Relaxed structures: LiTaO3

Films of LiTaO3 with (11-20) faces were cut to different thicknesses. Each has the bulk's composition, and bare surfaces. The in-plane lattice was held at the bulk's, and all atoms relaxed.

The (11-20) surface of LiTaO3 (R3c), 5.1 Å film, relaxed in PBEsol (VASP):
20
Lattice="7.5087 0.0012 0 -0.4608 5.4502 0 0 0 17.581" pbc="T T F"
Li 5.243 4.978 6.401
O 6.925 0.893 6.485
O 3.301 4.687 6.47
Li 2.302 0.43 6.955
O 1.649 2.494 6.965
O 5.348 3.025 7.238
Ta 3.442 3.206 7.546
Ta 7.293 2.308 7.552
O 3.445 1.258 8.374
O -0.152 4.237 8.395
O 0.078 1.511 9.186
O 3.214 3.983 9.207
Ta 3.673 0.481 10.035
Ta 7.062 5.033 10.029
O 5.578 0.3 10.343
Li 2.071 3.155 10.626
O 1.419 5.219 10.616
O 3.532 1.962 11.111
O 6.695 3.618 11.096
Li 5.473 2.253 11.18

The (11-20) surface of LiTaO3 (R3c), 7.7 Å film, relaxed in PBEsol (VASP):
30
Lattice="7.5087 0.0012 0 -0.4608 5.4502 0 0 0 20.1506" pbc="T T F"
O 6.758 1.446 6.271
O 1.785 2.446 6.891
O 3.491 4.591 6.889
Li 5.479 0.294 7.218
Li 2.189 0.136 7.345
Ta -0.076 2.62 7.447
Ta 3.471 2.996 7.781
O 5.354 2.728 7.995
O 0.011 4.552 8.147
O 3.19 1.079 8.719
O 0.264 1.705 9.038
O 5.539 0.041 9.443
O 2.847 3.656 9.43
Li 5.671 2.136 9.909
Ta 7.047 5.395 9.928
Li 1.917 2.135 10.242
Ta 3.292 5.394 10.223
O 1.785 0.041 10.708
O 6.602 3.657 10.721
O 4.019 1.705 11.113
O 6.944 1.08 11.432
O 3.765 4.553 12.003
O 1.6 2.727 12.156
Ta 7.225 2.996 12.37
Ta 3.678 2.62 12.704
Li 5.944 0.137 12.806
Li 1.724 0.294 12.932
O 5.539 2.447 13.26
O -0.263 4.59 13.261
O 3.004 1.446 13.88

The (11-20) surface of LiTaO3 (R3c), 10.3 Å film, relaxed in PBEsol (VASP):
40
Lattice="7.5087 0.0012 0 -0.4608 5.4502 0 0 0 22.7201" pbc="T T F"
O 6.842 1.01 6.52
O 3.292 4.647 6.572
O 1.606 2.532 6.83
Li 5.146 5.145 6.9
Li 2.132 0.185 7.164
Ta 7.277 2.469 7.471
O 5.335 3.091 7.477
Ta 3.359 3.112 7.564
O 0.08 4.459 8.298
O 3.266 1.196 8.428
O 0.124 1.77 9.164
O 2.889 3.856 9.202
O 5.627 0.137 9.498
Ta -0.414 5.258 9.919
Ta 3.773 0.242 10.022
Li 1.799 2.423 10.204
Li 5.874 2.176 10.34
O 1.827 0.206 10.615
O 3.984 1.879 11.015
O 6.725 3.785 11.042
O 6.956 1.06 11.679
O 3.754 4.604 11.705
O 1.596 2.931 12.106
Li 5.644 4.901 12.38
Li 1.568 5.148 12.516
Ta 3.543 2.968 12.698
Ta -0.183 2.533 12.801
O 5.396 2.862 13.223
O 3.119 1.131 13.518
O -0.106 4.495 13.556
O 3.036 3.922 14.293
O 0.311 1.734 14.422
Ta 3.589 0.387 15.156
O 5.565 0.366 15.243
Ta 7.047 5.194 15.249
Li 1.901 2.91 15.556
Li 5.376 2.42 15.82
O 1.375 5.258 15.89
O 3.522 1.922 16.148
O 6.612 3.736 16.2
